Monoclinic PdPtB from first principles

This crystal was derived from Pd2B (Pnnm) by making a 2 + 2 superlattice of Pd and Pt (100) planes.

We optimised the atoms and lattice with plane-wave r2SCAN, keeping the symmetry. For comparison we relaxed it with PBEsol and the machine-learned potential MACE-MPA-0.

Computing times, on virtual CPUs of a shared AMD EPYC server
Method | k-points | One run
r2SCAN | 10×6×3 | 2 min on 1 CPU
PBEsol | 10×6×3 | 72 s on 1 CPU
MACE-MPA-0 | n/a | under 1 s on 1 CPU
One run is the wall time to compute the 12-atom cell from scratch, at fixed geometry with those k-points, plus any analysis of its bands, orbitals and charges, which differs between methods.

The density of states is a broadened average over interpolated bands, and can be 20% or more from the value at the Fermi level itself.

Property | r2SCAN | PBEsol | MACE-MPA-0
Formation energy (eV/atom) | −0.291 | −0.276 | −0.268
Volume per atom (Å³) | 12.93 | 12.67 | 13.28
Bulk modulus (GPa) | 205 | 221 | 200
Density of states within 0.4 eV of E_F (states/eV per atom) | 0.25 | 0.27 | n/a
Shear modulus (GPa) | 49 | 49 | 37
Debye temperature from elasticity (K) | 276 | 274 | 240

It has no band gap in r2SCAN, and the states at the Fermi level are mainly Pt d, B p and Pd d.

At 0 K, PBEsol finds no imaginary vibration at the zone centre.

data_PdPtB
_symmetry_space_group_name_H-M 'P2/m'
_symmetry_Int_Tables_number 10
_cell_length_a 5.42
_cell_length_b 3.207
_cell_length_c 8.926
_cell_angle_alpha 90
_cell_angle_beta 90.02
_cell_angle_gamma 90
loop_
_atom_site_label
_atom_site_fract_x
_atom_site_fract_y
_atom_site_fract_z
B1 0.0002 0 0.2429
B2 0.5 0.5 0
B3 0.5 0.5 0.5
Pt1 0.6624 0 0.1231
Pd1 0.3421 0 0.3766
Pt2 0.1597 0.5 0.1285
Pd2 0.164 0.5 0.6255